Monoclinic K2GaYO4 from first principles

This crystal was modelled from K2TlInO4 (P2/m) by replacing Tl by Ga, then replacing In by Y.

How was it computed?
Structure relaxed by HSE06 in a DFT program. Relaxed separately: r2SCAN and the hybrid HISS+SOC.

Computing times, on virtual CPUs of a shared AMD EPYC server
Method | k-points | One run
HSE06 | 5×8×4 | 69 s on 2 CPUs
r2SCAN | 5×8×4 | 39 s on 1 CPU
r2SCAN+rVV10 | 5×8×4 | 27 s on 1 CPU
HISS+SOC | 3×5×3 | 3 min on 2 CPUs
One run is the wall time to compute the 8-atom cell from scratch, at fixed geometry with those k-points, plus any analysis of its bands, orbitals and charges, which differs between methods. Semilocal runs correct the energies, forces and stresses of HISS+SOC for a coarse k-mesh, and a single run's time leaves them out.

HISS is a doubly range-separated hybrid on PBE, with exact exchange only at middle range.

What does the calculation predict?
Band gap (eV): HSE06 gives 4.18, r2SCAN gives 3.20, HISS+SOC gives 5.23
Formation energy (eV/atom): HSE06 gives −2.198, r2SCAN gives −2.364
Volume per atom (Å³): HSE06 gives 14.11, r2SCAN gives 14.10, HISS+SOC gives 13.90
Bulk modulus (GPa): HISS+SOC gives 108
Harmonic-mean electron mass (m_e): r2SCAN gives 0.355, HISS+SOC gives 0.372
Shear modulus (GPa): HISS+SOC gives 51

In HSE06 the gap is direct.

What is known of its stability?
At 0 K, HSE06 finds it unstable, with imaginary vibration at the zone centre (down to 52i cm⁻¹), though PBEsol in a DFT program finds no imaginary vibration at the zone centre.

Where are the atoms?
The crystal is monoclinic (P2/m). Its primitive cell in fractional coordinates:
a, b, c = 5.59, 3.291, 6.423 Å; α, β, γ = 90°, 107.24°, 90°
O 0.2081 0 0.6791
O 0.7919 0 0.3209
O 0.2472 0.5 0.3208
O 0.7528 0.5 0.6792
K 0 0 0
K 0.5 0.5 0
Y 0.5 0 0.5
Ga 0 0.5 0.5

K has 6 O at 2.65 to 2.82 Å; Y has 6 O at 2.25 to 2.26 Å; Ga has 6 O at 2.04 to 2.14 Å.